Computed properties of Sc3AlAsS3 (Immm)

Sc3AlAsS3 was derived from Sc4AsS3 (I4/mmm) by replacing 25% of the Sc by Al in an ordered pattern.

We optimised the atoms and lattice with plane-wave r2SCAN, keeping the symmetry. For comparison we relaxed it with the hybrid HSE06 and PBEsol.

Computing times, on virtual CPUs of a shared AMD EPYC server
Method | k-points | One run
r2SCAN | 10×10×10 | 96 s on 1 CPU
PBEsol | 10×10×10 | 61 s on 1 CPU
HSE06 | 8×8×8 | 44 s on 8 CPUs
One run is the wall time to compute the 8-atom cell from scratch, at fixed geometry with those k-points, plus any analysis of its bands, orbitals and charges, which differs between methods.

The formation energy's elemental references include the S8 molecule. HSE06 tends to make a metal's bands too wide and its moments too large, so a GGA is often nearer to measurement. The density of states is a broadened average over interpolated bands, and can be 20% or more from the value at the Fermi level itself.

The crystal is orthorhombic, Immm (No. 71), with a = 5.209 Å, b = 5.308 Å, c = 10.651 Å. Its sites are S 2c (0, 0, 1/2), 4j (1/2, 0, 0.2452); Al 2b (1/2, 0, 0); Sc 2d (0, 1/2, 0), 4i (0, 0, 0.2533); As 2a (0, 0, 0).

Property | Method and value
Formation energy (eV/atom) | r2SCAN gives −1.621, HSE06 gives −1.553, PBEsol gives −1.512
Volume per atom (Å³) | r2SCAN gives 18.41, HSE06 gives 18.28, PBEsol gives 17.79
Bulk modulus (GPa) | PBEsol gives 92
Density of states within 0.4 eV of E_F (states/eV per atom) | r2SCAN gives 0.43, HSE06 gives 0.35, PBEsol gives 0.43
Shear modulus (GPa) | PBEsol gives 51
Debye temperature from elasticity (K) | PBEsol gives 459

It has no band gap in r2SCAN, and the states at the Fermi level are mainly Sc d. It has none in HSE06 either.

At 0 K, r2SCAN finds it unstable, with imaginary vibration at the zone centre (down to 46i cm⁻¹), though PBEsol finds no imaginary vibration at the zone centre. Its r2SCAN energy of mixing from Sc4AsS3 and Al4AsS3 in the I4/mmm structure is +41 meV/atom.